Crystal record: Zn4In2AsPN8 (Pm)

Zn4In2AsPN8 was derived from Zn2InPN4 (Pmn21) by replacing 50% of the P by As in an ordered pattern.

VASP relaxed the cell in PBEsol, with PBE PAW potentials (N, P, Zn, As, In_d), a 520 eV cutoff, Gaussian smearing of 0.02 eV. That geometry also served for the hybrid HSE06 (VASP). A copy was also relaxed with the machine-learned potential PET-MAD-S 1.6.

Computing times, on virtual CPUs of a shared Intel Xeon server
Method | k-points | One run
PBEsol (VASP) | 4×5×5 | not given
r2SCAN (GPAW) | 4×5×5 | 43 min on 8 CPUs
mBEEF (VASP) | 4×5×5 | not given
r2SCANh (VASP) | 3×3×3 | not given
HSE06 (VASP) | 3×3×3 | not given
PET-MAD-S 1.6 | n/a | under 1 s on 1 CPU
One run is the wall time to compute the 16-atom cell from scratch, at fixed geometry with those k-points, plus any analysis of its bands, orbitals and charges, which differs between methods.

The formation energy's elemental references include orthorhombic P.

The crystal is monoclinic (Pm). Its primitive cell in extended XYZ format, in Å:
16
Lattice="6.4699 0 0 0 5.569 0.0075 0 0.0071 5.2796" pbc="T T T"
N 0 3.532 0.498
N 3.235 2.184 3.142
N 0 1.697 3.464
N 3.235 3.85 0.991
N 1.463 0.931 0.635
N 1.893 4.578 3.255
N 5.007 0.931 0.635
N 4.577 4.578 3.255
As 0 1.789 5.271
P 3.235 3.783 2.648
Zn 1.651 4.621 5.281
Zn 1.674 0.938 2.648
Zn 4.819 4.621 5.281
Zn 4.796 0.938 2.648
In 0 3.69 2.655
In 3.235 1.95 0.007

Band gap (eV): PBEsol gives 1.22, HSE06 gives 2.58
Formation energy (eV/atom): PBEsol gives −0.251, PET-MAD-S 1.6 gives −0.324
Volume per atom (Å³): PBEsol gives 11.89, PET-MAD-S 1.6 gives 11.93
Bulk modulus (GPa): PBEsol gives 167, PET-MAD-S 1.6 gives 167

In PBEsol the gap is nearly direct; the valence edge is mainly N p; the conduction edge is mainly N s and In s.

At 0 K, PBEsol finds no imaginary vibration at the zone centre. Its PBEsol energy of mixing from Zn2InPN4 and Zn2InAsN4 in the Pmn21 structure is +4 meV/atom.